Relaxed structures: Nb2RuCo

In Nb2RuCo, every Ru atom was replaced by Cu or Ir. Each began in the structure of Nb2RuCo, and the atoms and the lattice relaxed within its symmetry.

Nb2RuCo (P4/mmm), spin-polarized, unstable to distortion according to a learned potential, relaxed in PBE (VASP):
{"group": "P4/mmm", "cell": {"a": 3.104, "c": 6.336}, "sites": [["Co", "1d", 0.5, 0.5, 0.5], ["Nb", "2g", 0, 0, 0.2609], ["Ru", "1c", 0.5, 0.5, 0]]}

Nb2CuCo (P4/mmm), spin-polarized, relaxed in PBE (VASP):
{"group": "P4/mmm", "cell": {"a": 2.765, "c": 7.666}, "sites": [["Co", "1d", 0.5, 0.5, 0.5], ["Cu", "1c", 0.5, 0.5, 0], ["Nb", "2g", 0, 0, 0.2642]]}
